Relaxed structures: Ti3Sn

Superlattices of Ti3Sn and Ti3Pb were built with (111) interfaces. Each has n planes of Sn and then n of Pb, and n was varied. Each stands free: its atoms and lattice relaxed, so the two kinds of layer share one in-plane lattice. The two pure crystals are given unstrained, in the same structure.

Ti3Sn (Pm-3n), relaxed in r2SCAN:
{"group": "Pm-3n", "cell": {"a": 5.227}, "sites": [["Sn", "2a", 0, 0, 0], ["Ti", "6c", 0, 0.5, 0.25]]}

Ti3Sn (Pm-3n), relaxed in r2SCAN+rVV10:
{"group": "Pm-3n", "cell": {"a": 5.212}, "sites": [["Sn", "2a", 0, 0, 0], ["Ti", "6c", 0, 0.5, 0.25]]}

Ti3Sn (Pm-3n), relaxed in HSE03:
{"group": "Pm-3n", "cell": {"a": 5.219}, "sites": [["Sn", "2a", 0, 0, 0], ["Ti", "6c", 0, 0.5, 0.25]]}

Ti3Sn (Pm-3n), relaxed in HSE06:
{"group": "Pm-3n", "cell": {"a": 5.215}, "sites": [["Sn", "2a", 0, 0, 0], ["Ti", "6c", 0, 0.5, 0.25]]}

Ti6SnPb (Pm-3), 1 + 1 superlattice, relaxed in PBEsol:
{"group": "Pm-3", "cell": {"a": 5.202}, "sites": [["Pb", "1a", 0, 0, 0], ["Sn", "1b", 0.5, 0.5, 0.5], ["Ti", "6f", 0, 0.5, 0.2517]]}

Ti6SnPb (Pm-3), 1 + 1 superlattice, relaxed in r2SCAN+rVV10:
{"group": "Pm-3", "cell": {"a": 5.236}, "sites": [["Pb", "1a", 0, 0, 0], ["Sn", "1b", 0.5, 0.5, 0.5], ["Ti", "6f", 0, 0.5, 0.2515]]}

Ti6SnPb (Pm-3), 1 + 1 superlattice, relaxed in HSE03:
{"group": "Pm-3", "cell": {"a": 5.244}, "sites": [["Pb", "1a", 0, 0, 0], ["Sn", "1b", 0.5, 0.5, 0.5], ["Ti", "6f", 0, 0.5, 0.2515]]}

Ti6SnPb (Pm-3), 1 + 1 superlattice, relaxed in HSE06:
{"group": "Pm-3", "cell": {"a": 5.239}, "sites": [["Pb", "1a", 0, 0, 0], ["Sn", "1b", 0.5, 0.5, 0.5], ["Ti", "6f", 0, 0.5, 0.2515]]}

Ti6SnPb (F4132), 2 + 2 superlattice, relaxed in PBEsol:
{"group": "F4_132", "cell": {"a": 10.41}, "sites": [["Pb", "8a", 0, 0, 0], ["Sn", "8b", 0, 0, 0.5], ["Ti", "48g", 0.0052, 0.125, 0.7448]]}

Ti6SnPb (F4132), 2 + 2 superlattice, relaxed in r2SCAN+rVV10:
{"group": "F4_132", "cell": {"a": 10.476}, "sites": [["Pb", "8b", 0, 0, 0.5], ["Sn", "8a", 0, 0, 0], ["Ti", "48g", 0.0055, 0.125, 0.2445]]}

Ti6SnPb (F4132), 2 + 2 superlattice, relaxed in HSE03:
{"group": "F4_132", "cell": {"a": 10.496}, "sites": [["Pb", "8b", 0, 0, 0.5], ["Sn", "8a", 0, 0, 0], ["Ti", "48g", 0.0071, 0.125, 0.2429]]}

Ti6SnPb (F4132), 2 + 2 superlattice, relaxed in HSE06:
{"group": "F4_132", "cell": {"a": 10.489}, "sites": [["Pb", "8b", 0, 0, 0.5], ["Sn", "8a", 0, 0, 0], ["Ti", "48g", 0.0075, 0.125, 0.2425]]}

Ti6SnPb (P-3), 3 + 3 superlattice, relaxed in PBEsol:
{"group": "P-3", "cell": {"a": 7.358, "c": 9.017}, "sites": [["Pb", "1b", 0, 0, 0.5], ["Pb", "2d", "1/3", "2/3", 0.3289], ["Sn", "1a", 0, 0, 0], ["Sn", "2d", "1/3", "2/3", 0.8375], ["Ti", "6g", 0.0058, 0.2527, 0.7553], ["Ti", "6g", 0.0771, 0.408, 0.0803], ["Ti", "6g", 0.09, 0.6645, 0.5861]]}

Ti6SnPb (P-3), 3 + 3 superlattice, relaxed in r2SCAN+rVV10:
{"group": "P-3", "cell": {"a": 7.405, "c": 9.073}, "sites": [["Pb", "1b", 0, 0, 0.5], ["Pb", "2d", "1/3", "2/3", 0.3286], ["Sn", "1a", 0, 0, 0], ["Sn", "2d", "1/3", "2/3", 0.8374], ["Ti", "6g", 0.0064, 0.2526, 0.7557], ["Ti", "6g", 0.0768, 0.4072, 0.08], ["Ti", "6g", 0.0902, 0.6644, 0.586]]}

Ti6SnPb (P-3), 3 + 3 superlattice, relaxed in HSE03:
{"group": "P-3", "cell": {"a": 7.416, "c": 9.102}, "sites": [["Pb", "1b", 0, 0, 0.5], ["Pb", "2d", "1/3", "2/3", 0.3256], ["Sn", "1a", 0, 0, 0], ["Sn", "2d", "1/3", "2/3", 0.8369], ["Ti", "6g", 0.0104, 0.2506, 0.758], ["Ti", "6g", 0.0741, 0.4013, 0.0767], ["Ti", "6g", 0.0928, 0.6644, 0.5845]]}

Ti6SnPb (P-3), 3 + 3 superlattice, relaxed in HSE06:
{"group": "P-3", "cell": {"a": 7.406, "c": 9.111}, "sites": [["Pb", "1b", 0, 0, 0.5], ["Pb", "2d", "1/3", "2/3", 0.3244], ["Sn", "1a", 0, 0, 0], ["Sn", "2d", "1/3", "2/3", 0.8367], ["Ti", "6g", 0.0117, 0.2487, 0.7588], ["Ti", "6g", 0.0736, 0.4002, 0.0757], ["Ti", "6g", 0.0948, 0.6649, 0.5833]]}

Ti3Pb (Pm-3n), spin-polarized, relaxed in PBEsol:
{"group": "Pm-3n", "cell": {"a": 5.228}, "sites": [["Pb", "2a", 0, 0, 0], ["Ti", "6c", 0, 0.5, 0.25]]}

Ti3Pb (Pm-3n), spin-polarized, relaxed in r2SCAN+rVV10 (doubtful: the cells may be in different spin or electronic states, so their differences needn't come from the stated change):
{"group": "Pm-3n", "cell": {"a": 5.302}, "sites": [["Pb", "2a", 0, 0, 0], ["Ti", "6c", 0, 0.5, 0.25]]}

Ti3Pb (Pm-3n), spin-polarized, relaxed in HSE03 (doubtful: the cells may be in different spin or electronic states, so their differences needn't come from the stated change):
{"group": "Pm-3n", "cell": {"a": 5.309}, "sites": [["Pb", "2a", 0, 0, 0], ["Ti", "6c", 0, 0.5, 0.25]]}

Ti3Pb (Pm-3n), spin-polarized, relaxed in HSE06 (doubtful: the cells may be in different spin or electronic states, so their differences needn't come from the stated change):
{"group": "Pm-3n", "cell": {"a": 5.304}, "sites": [["Pb", "2a", 0, 0, 0], ["Ti", "6c", 0, 0.5, 0.25]]}
